Relaxed structures: HfRhPtIn

The outermost plane of In on both faces of a (100) film of HfRhPtIn was replaced by Ga, Tl or Pb. The film has 16 atoms in its cell. They relaxed, at the in-plane lattice that an earlier step gave it.

A (100) film of HfRhPtIn, about 8 Å thick, relaxed in PBEsol:
16
Lattice="4.1986 0 0 0 7.5939 0 0 0 19.2979" pbc="T T F"
In 2.099 0.046 6.167
Hf 2.099 3.709 6.511
Pt 0 1.961 6.607
Rh 0 5.69 6.662
Hf 0 7.585 8.481
Rh 2.099 1.949 8.631
Pt 2.099 5.647 8.574
In 0 3.79 8.662
In 2.099 7.587 10.636
Pt 0 1.85 10.724
Rh 0 5.746 10.667
Hf 2.099 3.788 10.817
Rh 2.099 1.893 12.636
Pt 2.099 5.758 12.691
Hf 0 7.506 12.787
In 0 3.843 13.131

A (100) film of HfRhPtIn, about 8 Å thick, relaxed in r2SCAN:
16
Lattice="4.1986 0 0 0 7.5939 0 0 0 19.2979" pbc="T T F"
In 2.099 0.059 6.104
Hf 2.099 3.697 6.47
Pt 0 1.961 6.562
Rh 0 5.711 6.616
Hf 0 7.58 8.464
Rh 2.099 1.942 8.619
In 0 3.787 8.642
Pt 2.099 5.639 8.559
Pt 0 1.842 10.739
Rh 0 5.739 10.679
In 2.099 7.584 10.656
Hf 2.099 3.783 10.834
Rh 2.099 1.914 12.682
Pt 2.099 5.758 12.736
Hf 0 7.494 12.828
In 0 3.856 13.194

A (100) film of HfRhPtIn, about 8 Å thick, with Ga for the outermost In, relaxed in PBEsol:
16
Lattice="4.1986 0 0 0 7.5939 0 0 0 19.9659" pbc="T T F"
Ga 2.099 0.053 6.765
Hf 2.099 3.496 6.821
Pt 0 1.835 6.929
Rh 0 5.965 6.997
Hf 0 0.002 8.905
In 0 3.828 8.892
Pt 2.099 5.676 8.87
Rh 2.099 1.926 8.955
Rh 0 5.723 11.011
In 2.099 0.031 11.073
Pt 0 1.879 11.096
Hf 2.099 3.799 11.061
Rh 2.099 2.168 12.969
Pt 2.099 5.632 13.037
Hf 0 7.293 13.145
Ga 0 3.85 13.201

A (100) film of HfRhPtIn, about 8 Å thick, with Ga for the outermost In, relaxed in r2SCAN:
16
Lattice="4.1986 0 0 0 7.5939 0 0 0 19.9659" pbc="T T F"
Ga 2.099 0.057 6.714
Hf 2.099 3.445 6.767
Pt 0 1.817 6.887
Rh 0 6.044 6.945
Pt 2.099 5.667 8.845
Rh 2.099 1.922 8.942
In 0 3.834 8.857
Hf 0 7.59 8.903
Rh 0 5.719 11.024
In 2.099 0.037 11.109
Pt 0 1.87 11.12
Hf 2.099 3.793 11.063
Rh 2.099 2.247 13.021
Pt 2.099 5.614 13.079
Hf 0 7.242 13.199
Ga 0 3.854 13.252

A (100) film of HfRhPtIn, about 8 Å thick, with Tl for the outermost In, relaxed in PBEsol:
16
Lattice="4.1986 0 0 0 7.5939 0 0 0 19.9659" pbc="T T F"
Tl 2.099 0.01 6.388
Pt 0 2.005 6.939
Hf 2.099 3.734 6.853
Rh 0 5.645 6.996
Hf 0 7.587 8.778
Pt 2.099 5.632 8.927
Rh 2.099 1.971 8.972
In 0 3.792 9.025
In 2.099 7.589 10.941
Pt 0 1.835 11.039
Rh 0 5.768 10.994
Hf 2.099 3.79 11.188
Rh 2.099 1.848 12.97
Pt 2.099 5.802 13.027
Hf 0 7.53 13.113
Tl 0 3.807 13.577

A (100) film of HfRhPtIn, about 8 Å thick, with Tl for the outermost In, relaxed in r2SCAN:
16
Lattice="4.1986 0 0 0 7.5939 0 0 0 19.9659" pbc="T T F"
Tl 2.099 0.021 6.303
Hf 2.099 3.722 6.814
Pt 0 2.005 6.893
Rh 0 5.665 6.949
Hf 0 7.582 8.76
Pt 2.099 5.625 8.91
Rh 2.099 1.967 8.96
In 0 3.789 9.007
Rh 0 5.764 11.006
In 2.099 7.586 10.959
Pt 0 1.828 11.056
Hf 2.099 3.785 11.206
Rh 2.099 1.868 13.017
Pt 2.099 5.802 13.072
Hf 0 7.519 13.152
Tl 0 3.818 13.662

A (100) film of HfRhPtIn, about 8 Å thick, with Pb for the outermost In, relaxed in PBEsol:
16
Lattice="4.1986 0 0 0 7.5939 0 0 0 19.9659" pbc="T T F"
Pb 2.099 0.007 6.358
Hf 2.099 3.77 6.84
Pt 0 2.034 6.924
Rh 0 5.613 7.006
Hf 0 7.593 8.781
Rh 2.099 1.943 8.941
Pt 2.099 5.633 8.943
In 0 3.783 9.028
In 2.099 7.58 10.938
Pt 0 1.836 11.023
Rh 0 5.74 11.025
Hf 2.099 3.796 11.184
Rh 2.099 1.816 12.96
Pt 2.099 5.831 13.041
Hf 0 7.567 13.125
Pb 0 3.803 13.608

A (100) film of HfRhPtIn, about 8 Å thick, with Pb for the outermost In, relaxed in r2SCAN:
16
Lattice="4.1986 0 0 0 7.5939 0 0 0 19.9659" pbc="T T F"
Pb 2.099 0.022 6.29
Hf 2.099 3.766 6.794
Pt 0 2.033 6.878
Rh 0 5.632 6.96
Hf 0 7.587 8.767
Rh 2.099 1.936 8.924
Pt 2.099 5.623 8.929
In 0 3.778 9.008
Pt 0 1.826 11.037
Rh 0 5.733 11.042
In 2.099 7.575 10.958
Hf 2.099 3.79 11.199
Rh 2.099 1.835 13.006
Pt 2.099 5.83 13.087
Hf 0 7.563 13.172
Pb 0 3.819 13.676
